Relaxed structures: Hf2TiRh2NiAl3

In Hf2TiRh2NiAl3, one Al atom in 9 (10-fold site) was replaced by Ge, In or Pb. All runs used one cell of 27 atoms, in which the atoms and the lattice relaxed.

Hf2TiRh2NiAl3 (Amm2), relaxed in r2SCAN:
{"group": "Amm2", "cell": {"a": 3.182, "b": 12.398, "c": 7.201}, "sites": [["Al", "2a", 0, 0, 0.9353], ["Al", "4d", 0, 0.1241, 0.329], ["Hf", "4e", 0.5, 0.1988, 0.9997], ["Ni", "2b", 0.5, 0, 0.1938], ["Rh", "4d", 0, 0.1629, 0.6946], ["Ti", "2b", 0.5, 0, 0.5922]]}

Hf2TiRh2NiAl3 (Amm2), relaxed in PBEsol:
{"group": "Amm2", "cell": {"a": 3.167, "b": 12.335, "c": 7.17}, "sites": [["Al", "2a", 0, 0, 0.933], ["Al", "4d", 0, 0.1245, 0.3301], ["Hf", "4e", 0.5, 0.1983, 0.0003], ["Ni", "2b", 0.5, 0, 0.1928], ["Rh", "4d", 0, 0.1632, 0.6949], ["Ti", "2b", 0.5, 0, 0.5915]]}

Hf2TiRh2NiAl3 (started in Amm2), relaxed in r2SCAN+SOC:
{"group": "Cm", "cell": {"a": 7.201, "b": 12.391, "c": 3.181, "beta": 90.0}, "sites": [["Al", "2a", 0.4353, 0.5, 0.5], ["Al", "4b", 0.329, 0.1241, 0.5], ["Hf", "4b", 0.4996, 0.3011, 0], ["Ni", "2a", 0.1939, 0, 0.9999], ["Rh", "4b", 0.1946, 0.3371, 0.5], ["Ti", "2a", 0.0923, 0.5, 0.0001]]}

Hf2TiRh2NiAl3 (Amm2), relaxed in HSE06:
{"group": "Amm2", "cell": {"a": 3.164, "b": 12.436, "c": 7.204}, "sites": [["Al", "2b", 0.5, 0, 0.9363], ["Al", "4e", 0.5, 0.1239, 0.3285], ["Hf", "4d", 0, 0.1994, 0.9987], ["Ni", "2a", 0, 0, 0.1957], ["Rh", "4e", 0.5, 0.1623, 0.694], ["Ti", "2a", 0, 0, 0.5935]]}

Ge substituting for Al (10-fold site) in Hf2TiRh2NiAl3 (Amm2), 1 in 9, relaxed in r2SCAN:
27
Lattice="-3.2108 6.1772 -3.5833 3.2101 6.1702 3.572 3.2102 0.0064 -7.1552" pbc="T T T"
Rh 1.61 4.165 -8.56
Rh 1.611 8.209 -8.584
Ti 0.013 6.182 -7.839
Hf 3.214 2.424 -7.149
Al 1.582 4.551 -5.962
Ge 1.586 7.812 -5.98
Rh 1.592 1.989 -4.977
Ni 0.143 6.221 -4.998
Ni 3.036 6.206 -5.002
Rh 1.616 10.382 -4.976
Hf 0.017 3.711 -3.569
Hf 3.177 3.729 -3.577
Hf 3.19 8.605 -3.607
Hf 0.011 8.665 -3.569
Al -1.53 6.176 -3.162
Al 4.762 6.167 -3.198
Al 1.583 6.167 -3.032
Al 1.612 1.508 -2.336
Al 1.688 10.842 -2.339
Rh 1.588 4.155 -1.372
Rh 1.611 8.199 -1.39
Ti 3.222 6.146 -0.631
Ti -0.029 6.177 -0.629
Hf 0.015 9.904 -0.011
Al 1.62 7.659 1.24
Al 1.545 4.682 1.26
Ni 3.244 6.141 2.184

Ge substituting for Al (10-fold site) in Hf2TiRh2NiAl3 (Amm2), 1 in 9, relaxed in PBEsol:
27
Lattice="-3.1902 6.1495 -3.571 3.1898 6.1435 3.5611 3.1899 0.0057 -7.132" pbc="T T T"
Rh 1.602 8.175 -8.554
Rh 1.601 4.143 -8.533
Ti 0.015 6.157 -7.8
Ge 1.579 7.77 -5.965
Al 1.574 4.534 -5.949
Rh 1.579 1.988 -4.965
Ni 0.128 6.188 -4.971
Ni 3.034 6.173 -4.974
Rh 1.606 10.327 -4.962
Hf 0.016 3.708 -3.567
Hf 3.159 3.716 -3.57
Hf 0.012 8.614 -3.567
Hf 3.172 8.562 -3.6
Al 4.74 6.14 -3.158
Al -1.532 6.149 -3.128
Al 1.577 6.142 -3.013
Al 1.597 1.512 -2.341
Al 1.665 10.785 -2.342
Rh 1.577 4.134 -1.37
Rh 1.602 8.167 -1.389
Ti 3.201 6.12 -0.627
Ti -0.029 6.151 -0.619
Hf 0.004 2.406 0.003
Hf 0.014 9.859 -0.01
Al 1.545 4.648 1.243
Al 1.612 7.639 1.224
Ni 3.219 6.118 2.187

Ge substituting for Al (10-fold site) in Hf2TiRh2NiAl3 (Amm2), 1 in 9, relaxed in HSE06:
27
Lattice="-3.1896 6.1975 -3.5887 3.1889 6.1882 3.5733 3.189 0.0088 -7.1617" pbc="T T T"
Rh 1.601 4.192 -8.555
Rh 1.601 8.228 -8.578
Ti 0 6.199 -7.841
Hf 3.195 2.454 -7.142
Al 1.572 4.604 -5.952
Ge 1.571 7.807 -5.968
Rh 1.581 2.002 -4.981
Ni 0.072 6.236 -5.017
Ni 3.076 6.228 -5.023
Rh 1.6 10.406 -4.984
Hf 0.007 3.735 -3.577
Hf 3.163 3.735 -3.578
Hf 3.18 8.638 -3.605
Hf 0.001 8.676 -3.576
Al 4.757 6.187 -3.191
Al -1.549 6.196 -3.145
Al 1.575 6.187 -3.08
Al 1.577 1.533 -2.35
Al 1.643 10.858 -2.356
Rh 1.581 4.184 -1.376
Rh 1.6 8.21 -1.399
Ti 3.197 6.169 -0.659
Ti -0.01 6.191 -0.639
Hf 0.017 9.914 0.002
Al 1.634 7.695 1.234
Al 1.568 4.688 1.256
Ni 3.232 6.167 2.177

In substituting for Al (10-fold site) in Hf2TiRh2NiAl3 (Amm2), 1 in 9, relaxed in r2SCAN:
27
Lattice="-3.1835 6.2428 -3.6377 3.1821 6.2229 3.6049 3.1823 0.0187 -7.2422" pbc="T T T"
Rh 1.585 8.326 -8.734
Rh 1.577 4.231 -8.648
Ti -0.028 6.213 -7.918
Al 1.595 4.73 -5.981
In 1.599 7.786 -6.024
Rh 1.605 2.068 -5.038
Ni -0.134 6.183 -4.998
Ni 3.311 6.186 -4.992
Rh 1.59 10.487 -5.048
Hf -0.016 3.774 -3.634
Hf 3.187 3.794 -3.647
Hf -0.021 8.696 -3.63
Hf 3.2 8.726 -3.595
Al 1.591 6.232 -3.209
Al -1.64 6.247 -3.116
Al 4.82 6.254 -3.126
Al 1.562 1.576 -2.406
Al 1.538 10.894 -2.436
Rh 1.604 4.216 -1.439
Rh 1.579 8.26 -1.445
Ti 0.028 6.19 -0.711
Ti 3.181 6.246 -0.699
Hf -0.001 2.497 -0.018
Hf 0.011 10.009 -0.044
Al 1.637 4.662 1.197
Al 1.613 7.791 1.206
Ni 3.187 6.233 2.207

In substituting for Al (10-fold site) in Hf2TiRh2NiAl3 (Amm2), 1 in 9, relaxed in PBEsol:
27
Lattice="-3.1716 6.2094 -3.622 3.1701 6.1887 3.5876 3.1703 0.0197 -7.2091" pbc="T T T"
Rh 1.579 8.285 -8.698
Rh 1.57 4.209 -8.609
Ti -0.029 6.178 -7.878
Al 1.591 4.698 -5.963
In 1.594 7.75 -6.005
Rh 1.6 2.062 -5.017
Ni -0.127 6.151 -4.971
Ni 3.295 6.157 -4.965
Rh 1.583 10.428 -5.026
Hf -0.016 3.755 -3.621
Hf 3.176 3.775 -3.634
Hf -0.02 8.646 -3.619
Hf 3.188 8.675 -3.584
Al 1.587 6.199 -3.177
Al -1.632 6.212 -3.093
Al 4.799 6.22 -3.099
Al 1.56 1.572 -2.401
Al 1.534 10.832 -2.43
Rh 1.599 4.189 -1.435
Rh 1.572 8.22 -1.442
Ti 0.028 6.156 -0.706
Ti 3.169 6.213 -0.689
Hf -0.001 2.476 -0.025
Hf 0.01 9.959 -0.049
Al 1.627 4.632 1.184
Al 1.602 7.755 1.192
Ni 3.172 6.201 2.201

In substituting for Al (10-fold site) in Hf2TiRh2NiAl3 (Amm2), 1 in 9, relaxed in HSE06:
27
Lattice="-3.1695 6.2569 -3.6376 3.1686 6.2377 3.6056 3.169 0.0185 -7.2432" pbc="T T T"
Rh 1.58 8.336 -8.731
Rh 1.573 4.247 -8.649
Ti -0.022 6.232 -7.938
Al 1.587 4.735 -5.988
In 1.592 7.815 -6.023
Rh 1.596 2.058 -5.035
Ni -0.105 6.196 -5.01
Ni 3.273 6.197 -5.006
Rh 1.584 10.519 -5.045
Hf -0.01 3.77 -3.625
Hf 3.167 3.793 -3.641
Hf -0.015 8.732 -3.618
Hf 3.183 8.754 -3.589
Al 1.585 6.248 -3.2
Al -1.62 6.261 -3.138
Al 4.787 6.266 -3.144
Al 1.567 1.567 -2.396
Al 1.546 10.934 -2.428
Rh 1.594 4.231 -1.429
Rh 1.575 8.275 -1.437
Ti 0.023 6.207 -0.719
Ti 3.167 6.258 -0.704
Hf -0.001 2.506 -0.01
Hf 0.011 10.026 -0.037
Al 1.618 4.681 1.206
Al 1.596 7.801 1.215
Ni 3.17 6.248 2.191

Pb substituting for Al (10-fold site) in Hf2TiRh2NiAl3 (Amm2), 1 in 9, relaxed in r2SCAN:
27
Lattice="-3.2238 6.245 -3.6385 3.2186 6.2079 3.5795 3.22 0.0331 -7.2169" pbc="T T T"
Rh 1.597 8.381 -8.741
Rh 1.589 4.235 -8.615
Ti -0.072 6.195 -7.921
Al 1.557 4.708 -5.967
Pb 1.568 7.799 -6.033
Rh 1.604 10.513 -5.067
Rh 1.623 2.077 -5.04
Ni -0.196 6.192 -4.991
Ni 3.288 6.184 -5.003
Hf 3.202 3.84 -3.668
Hf -0.027 3.779 -3.624
Hf -0.045 8.7 -3.61
Hf 3.243 8.69 -3.597
Al 1.564 6.225 -3.195
Al 4.901 6.256 -3.199
Al -1.644 6.251 -3.07
Al 1.579 10.846 -2.465
Al 1.565 1.617 -2.418
Rh 1.597 8.245 -1.455
Rh 1.627 4.227 -1.435
Ti 0.048 6.151 -0.69
Ti 3.24 6.234 -0.714
Hf 0.04 10.006 -0.067
Hf 0.013 2.508 -0.016
Al 1.687 4.703 1.215
Al 1.689 7.733 1.214
Ni 3.344 6.209 2.192

Pb substituting for Al (10-fold site) in Hf2TiRh2NiAl3 (Amm2), 1 in 9, relaxed in PBEsol:
27
Lattice="-3.2005 6.2179 -3.6263 3.1962 6.1822 3.5689 3.1976 0.0323 -7.1946" pbc="T T T"
Rh 1.588 8.343 -8.714
Rh 1.579 4.217 -8.589
Ti -0.068 6.166 -7.884
Al 1.561 4.685 -5.955
Pb 1.569 7.765 -6.019
Rh 1.612 2.074 -5.024
Ni -0.187 6.164 -4.968
Ni 3.282 6.159 -4.976
Rh 1.592 10.46 -5.049
Hf 3.184 3.82 -3.656
Hf -0.026 3.77 -3.619
Hf -0.042 8.654 -3.606
Hf 3.221 8.657 -3.586
Al 1.565 6.2 -3.171
Al 4.861 6.229 -3.156
Al -1.637 6.224 -3.051
Al 1.561 10.801 -2.46
Al 1.553 1.61 -2.417
Rh 1.585 8.217 -1.454
Rh 1.617 4.203 -1.434
Ti 0.047 6.125 -0.691
Ti 3.214 6.21 -0.705
Hf 0.036 9.97 -0.07
Hf 0.011 2.487 -0.026
Al 1.669 4.667 1.195
Al 1.667 7.718 1.194
Ni 3.298 6.186 2.192

Pb substituting for Al (10-fold site) in Hf2TiRh2NiAl3 (Amm2), 1 in 9, relaxed in r2SCAN+SOC:
27
Lattice="-3.2088 6.2537 -3.6435 3.2045 6.2168 3.584 3.2055 0.0335 -7.2265" pbc="T T T"
Rh 1.593 8.388 -8.753
Rh 1.585 4.243 -8.628
Ti -0.065 6.204 -7.925
Al 1.562 4.71 -5.977
Pb 1.571 7.815 -6.044
Rh 1.598 10.525 -5.071
Rh 1.614 2.08 -5.045
Ni -0.18 6.203 -5.001
Ni 3.284 6.197 -5.009
Hf 3.189 3.842 -3.671
Hf -0.023 3.79 -3.634
Hf -0.04 8.708 -3.62
Hf 3.228 8.705 -3.604
Al 1.566 6.234 -3.193
Al 4.872 6.264 -3.185
Al -1.637 6.26 -3.081
Al 1.569 10.867 -2.466
Al 1.55 1.616 -2.419
Rh 1.591 8.262 -1.459
Rh 1.617 4.229 -1.437
Ti 0.046 6.162 -0.694
Ti 3.22 6.241 -0.712
Hf 0.036 10.024 -0.068
Hf 0.01 2.503 -0.017
Al 1.671 4.696 1.21
Al 1.68 7.759 1.206
Ni 3.303 6.217 2.195

Pb substituting for Al (10-fold site) in Hf2TiRh2NiAl3 (Amm2), 1 in 9, relaxed in HSE06:
27
Lattice="-3.203 6.2562 -3.6381 3.1993 6.2228 3.5842 3.2008 0.0305 -7.2219" pbc="T T T"
Rh 1.589 8.374 -8.737
Rh 1.586 4.257 -8.62
Ti -0.059 6.21 -7.934
Al 1.572 4.719 -5.972
Pb 1.577 7.82 -6.027
Rh 1.597 10.533 -5.057
Rh 1.613 2.067 -5.031
Ni -0.153 6.201 -5.007
Ni 3.278 6.199 -5.013
Hf 3.182 3.829 -3.655
Hf -0.018 3.779 -3.621
Hf -0.038 8.725 -3.6
Hf 3.225 8.726 -3.583
Al 1.574 6.239 -3.194
Al 4.855 6.266 -3.187
Al -1.633 6.261 -3.109
Al 1.556 1.596 -2.404
Al 1.569 10.897 -2.45
Rh 1.59 8.26 -1.451
Rh 1.611 4.238 -1.429
Ti 0.045 6.171 -0.71
Ti 3.212 6.244 -0.71
Hf 0.034 10.025 -0.059
Hf 0.007 2.504 -0.014
Al 1.654 4.701 1.212
Al 1.662 7.764 1.211
Ni 3.274 6.223 2.177
